Crystal record: BaAuSn (P-6m2)

The starting structure is a calculated one from the Open Quantum Materials Database.

Our DFT code relaxed the cell in PBEsol, with our DFT code's soft PAW datasets, plane waves to 420 eV, Gaussian smearing of 0.1 eV. That geometry also served for the hybrid HSE06 (our DFT code). A copy was also relaxed with LDA (VASP).

Computing times, on virtual CPUs of a shared AMD EPYC server
Method | k-points | One run
PBEsol (our DFT code) | 8×8×8 | 23 s on 1 CPU
LDA (VASP) | 8×8×8 | not given
r2SCAN (GPAW) | 8×8×8 | not given
HSE06 (our DFT code) | 8×8×8 | 50 s on 4 CPUs
One run is the wall time to compute the 3-atom cell from scratch, at fixed geometry with those k-points, plus any analysis of its bands, orbitals and charges, which differs between methods.

The Fermi velocity is from interpolated bands, which at times puts it 10 to 20% too low. HSE06 tends to make a metal's bands too wide and its moments too large, so a GGA is often nearer to measurement. The density of states is a broadened average over interpolated bands, and can be 20% or more from the value at the Fermi level itself.

The crystal is hexagonal (P-6m2). Its primitive cell in extended XYZ format, in Å:
3
Lattice="4.8746 0 0 -2.4373 4.2215 0 0 0 4.2667" pbc="T T T"
Sn 2.437 1.407 2.133
Ba 0 0 0
Au 0 2.814 2.133

Formation energy (eV/atom): PBEsol gives −0.716, LDA gives −0.734
Volume per atom (Å³): PBEsol gives 29.27, LDA gives 28.30
Bulk modulus (GPa): PBEsol gives 43
Density of states at E_F (states/eV per atom): PBEsol gives 0.49, HSE06 gives 0.37, LDA gives 0.47
Shear modulus (GPa): PBEsol gives 20
Debye temperature from elasticity (K): PBEsol gives 166
Highest phonon at Γ (cm⁻¹): PBEsol gives 135
Mean Fermi velocity (10⁵ m/s): PBEsol gives 4.9, HSE06 gives 6.1, LDA gives 4.9

It has no band gap in PBEsol. It has none in HSE06 either. The machine-learned potential PET-OMat-S has no result, as it relaxes the crystal to another structure.

At 0 K, PBEsol finds no imaginary vibration at the zone centre. In PBEsol another structure, of space group Pnma, lies 15 meV/atom lower.